Computed properties of V3Zn3Al (P63/m)

The starting structure is a calculated one from the Alexandria database (agm005913852).

How was it computed?
We optimised the atoms and lattice with plane-wave r2SCAN in VASP, keeping the symmetry. We then ran GAM (VASP) on the result. For comparison we relaxed it with PBEsol (VASP) and the machine-learned potential PET-OMAD-S.

Computing times, on virtual CPUs of a shared Intel Xeon server
Method | k-points | One run
r2SCAN (VASP) | 5×5×8 | not given
r2SCAN (GPAW) | 5×5×8 | 20 min on 8 CPUs
PBEsol (VASP) | 5×5×8 | not given
GAM (VASP) | 5×5×8 | not given
PET-OMAD-S | n/a | under 1 s on 1 CPU
One run is the wall time to compute the 14-atom cell from scratch, at fixed geometry with those k-points, plus any analysis of its bands, orbitals and charges, which differs between methods.

GAM is a nonseparable gradient functional of the Minnesota family, made for molecules, including those with transition metals. The density of states is a broadened average over interpolated bands, and can be 20% or more from the value at the Fermi level itself.

Where are the atoms?
The crystal is hexagonal (P63/m). Its primitive cell in POSCAR format:
V3Zn3Al
1.0
7.1168 0 0
-3.5584 6.1634 0
0 0 4.3824
Al V Zn
2 6 6
Direct
0.3333 0.6667 0.75
0.6667 0.3333 0.25
0.8965 0.5204 0.75
0.1035 0.4796 0.25
0.5204 0.6239 0.25
0.4796 0.3761 0.75
0.6239 0.1035 0.75
0.3761 0.8965 0.25
0.1895 0.95 0.75
0.8105 0.05 0.25
0.95 0.7605 0.25
0.05 0.2395 0.75
0.7605 0.8105 0.75
0.2395 0.1895 0.25

What does the calculation predict?
Property | Method and value
Formation energy (eV/atom) | r2SCAN gives −0.095, PBEsol gives −0.061, PET-OMAD-S gives −0.062
Volume per atom (Å³) | r2SCAN gives 13.73, PBEsol gives 13.51, PET-OMAD-S gives 13.48
Bulk modulus (GPa) | PET-OMAD-S gives 135
Density of states within 0.4 eV of E_F (states/eV per atom) | r2SCAN gives 0.61, PBEsol gives 0.69, GAM gives 0.71

It has no band gap in r2SCAN, and the states at the Fermi level are mainly V d.

What is known of its stability?
At 0 K, PET-OMAD-S finds no imaginary vibration in a supercell of 28 atoms.